Relaxed structures: In4Al3Sb7

The Al and In atoms of In4Al3Sb7 were arranged in different patterns on the sites that they share. All patterns used one cell of 14 atoms with 7 of these sites, and the atoms and the lattice relaxed.

In4Al3Sb7 (R3m), R3m order with 29% unlike pairs, relaxed in HSE06 (VASP):
{"group": "R3m", "cell": {"a": 4.513, "c": 77.425}, "sites": [["Al", "3a", 0, 0, 0.428], ["Al", "3a", 0, 0, 0.7161], ["Al", "3a", 0, 0, 0.856], ["In", "3a", 0, 0, 0.002], ["In", "3a", 0, 0, 0.1418], ["In", "3a", 0, 0, 0.2859], ["In", "3a", 0, 0, 0.5698], ["Sb", "3a", 0, 0, 0.1053], ["Sb", "3a", 0, 0, 0.2495], ["Sb", "3a", 0, 0, 0.3934], ["Sb", "3a", 0, 0, 0.5332], ["Sb", "3a", 0, 0, 0.6817], ["Sb", "3a", 0, 0, 0.8215], ["Sb", "3a", 0, 0, 0.9656]]}

In4Al3Sb7 (R3m), R3m order with 29% unlike pairs, relaxed in PBEsol (VASP):
{"group": "R3m", "cell": {"a": 4.503, "c": 77.214}, "sites": [["Al", "3a", 0, 0, 0.4281], ["Al", "3a", 0, 0, 0.7161], ["Al", "3a", 0, 0, 0.8561], ["In", "3a", 0, 0, 0.0019], ["In", "3a", 0, 0, 0.1418], ["In", "3a", 0, 0, 0.2859], ["In", "3a", 0, 0, 0.5698], ["Sb", "3a", 0, 0, 0.1053], ["Sb", "3a", 0, 0, 0.2495], ["Sb", "3a", 0, 0, 0.3934], ["Sb", "3a", 0, 0, 0.5332], ["Sb", "3a", 0, 0, 0.6816], ["Sb", "3a", 0, 0, 0.8216], ["Sb", "3a", 0, 0, 0.9656]]}

In4Al3Sb7 (R3m), R3m order with 29% unlike pairs, relaxed in r2SCAN (VASP):
{"group": "R3m", "cell": {"a": 4.521, "c": 77.604}, "sites": [["Al", "3a", 0, 0, 0.144], ["Al", "3a", 0, 0, 0.2839], ["Al", "3a", 0, 0, 0.5719], ["In", "3a", 0, 0, 0.4302], ["In", "3a", 0, 0, 0.7141], ["In", "3a", 0, 0, 0.8582], ["In", "3a", 0, 0, 0.998], ["Sb", "3a", 0, 0, 0.0344], ["Sb", "3a", 0, 0, 0.1784], ["Sb", "3a", 0, 0, 0.3183], ["Sb", "3a", 0, 0, 0.4669], ["Sb", "3a", 0, 0, 0.6066], ["Sb", "3a", 0, 0, 0.7505], ["Sb", "3a", 0, 0, 0.8947]]}

In4Al3Sb7 (R3m), R3m order with 43% unlike pairs, relaxed in HSE06 (VASP):
{"group": "R3m", "cell": {"a": 4.513, "c": 77.397}, "sites": [["Al", "3a", 0, 0, 0.4276], ["Al", "3a", 0, 0, 0.8555], ["Al", "3a", 0, 0, 0.9996], ["In", "3a", 0, 0, 0.1414], ["In", "3a", 0, 0, 0.2855], ["In", "3a", 0, 0, 0.5694], ["In", "3a", 0, 0, 0.7134], ["Sb", "3a", 0, 0, 0.1048], ["Sb", "3a", 0, 0, 0.249], ["Sb", "3a", 0, 0, 0.3931], ["Sb", "3a", 0, 0, 0.5327], ["Sb", "3a", 0, 0, 0.6768], ["Sb", "3a", 0, 0, 0.8211], ["Sb", "3a", 0, 0, 0.9652]]}

In4Al3Sb7 (R3m), R3m order with 43% unlike pairs, relaxed in PBEsol (VASP):
{"group": "R3m", "cell": {"a": 4.503, "c": 77.171}, "sites": [["Al", "3a", 0, 0, 0.4276], ["Al", "3a", 0, 0, 0.8556], ["Al", "3a", 0, 0, 0.9997], ["In", "3a", 0, 0, 0.1413], ["In", "3a", 0, 0, 0.2854], ["In", "3a", 0, 0, 0.5693], ["In", "3a", 0, 0, 0.7134], ["Sb", "3a", 0, 0, 0.1048], ["Sb", "3a", 0, 0, 0.249], ["Sb", "3a", 0, 0, 0.3931], ["Sb", "3a", 0, 0, 0.5327], ["Sb", "3a", 0, 0, 0.6768], ["Sb", "3a", 0, 0, 0.8211], ["Sb", "3a", 0, 0, 0.9651]]}

In4Al3Sb7 (R3m), R3m order with 43% unlike pairs, relaxed in r2SCAN (VASP):
{"group": "R3m", "cell": {"a": 4.521, "c": 77.573}, "sites": [["Al", "3a", 0, 0, 0.0003], ["Al", "3a", 0, 0, 0.1445], ["Al", "3a", 0, 0, 0.5724], ["In", "3a", 0, 0, 0.2866], ["In", "3a", 0, 0, 0.4307], ["In", "3a", 0, 0, 0.7145], ["In", "3a", 0, 0, 0.8587], ["Sb", "3a", 0, 0, 0.0348], ["Sb", "3a", 0, 0, 0.1789], ["Sb", "3a", 0, 0, 0.3232], ["Sb", "3a", 0, 0, 0.4673], ["Sb", "3a", 0, 0, 0.6068], ["Sb", "3a", 0, 0, 0.7509], ["Sb", "3a", 0, 0, 0.8953]]}

In4Al3Sb7 (R3m), R3m order with 14% unlike pairs, relaxed in HSE06 (VASP):
{"group": "R3m", "cell": {"a": 4.514, "c": 77.456}, "sites": [["Al", "3a", 0, 0, 0.1463], ["Al", "3a", 0, 0, 0.5701], ["Al", "3a", 0, 0, 0.8582], ["In", "3a", 0, 0, 0.0002], ["In", "3a", 0, 0, 0.2842], ["In", "3a", 0, 0, 0.4325], ["In", "3a", 0, 0, 0.7163], ["Sb", "3a", 0, 0, 0.0367], ["Sb", "3a", 0, 0, 0.1809], ["Sb", "3a", 0, 0, 0.3206], ["Sb", "3a", 0, 0, 0.4691], ["Sb", "3a", 0, 0, 0.6045], ["Sb", "3a", 0, 0, 0.7528], ["Sb", "3a", 0, 0, 0.8928]]}

In4Al3Sb7 (R3m), R3m order with 14% unlike pairs, relaxed in PBEsol (VASP):
{"group": "R3m", "cell": {"a": 4.503, "c": 77.253}, "sites": [["Al", "3a", 0, 0, 0.1462], ["Al", "3a", 0, 0, 0.5701], ["Al", "3a", 0, 0, 0.8582], ["In", "3a", 0, 0, 0.0003], ["In", "3a", 0, 0, 0.2842], ["In", "3a", 0, 0, 0.4324], ["In", "3a", 0, 0, 0.7163], ["Sb", "3a", 0, 0, 0.0367], ["Sb", "3a", 0, 0, 0.1809], ["Sb", "3a", 0, 0, 0.3206], ["Sb", "3a", 0, 0, 0.469], ["Sb", "3a", 0, 0, 0.6046], ["Sb", "3a", 0, 0, 0.7527], ["Sb", "3a", 0, 0, 0.8928]]}

In4Al3Sb7 (R3m), R3m order with 14% unlike pairs, relaxed in r2SCAN (VASP):
{"group": "R3m", "cell": {"a": 4.521, "c": 77.643}, "sites": [["Al", "3a", 0, 0, 0.1463], ["Al", "3a", 0, 0, 0.5701], ["Al", "3a", 0, 0, 0.8582], ["In", "3a", 0, 0, 0.0002], ["In", "3a", 0, 0, 0.2842], ["In", "3a", 0, 0, 0.4325], ["In", "3a", 0, 0, 0.7164], ["Sb", "3a", 0, 0, 0.0367], ["Sb", "3a", 0, 0, 0.1809], ["Sb", "3a", 0, 0, 0.3206], ["Sb", "3a", 0, 0, 0.4691], ["Sb", "3a", 0, 0, 0.6044], ["Sb", "3a", 0, 0, 0.7528], ["Sb", "3a", 0, 0, 0.8928]]}
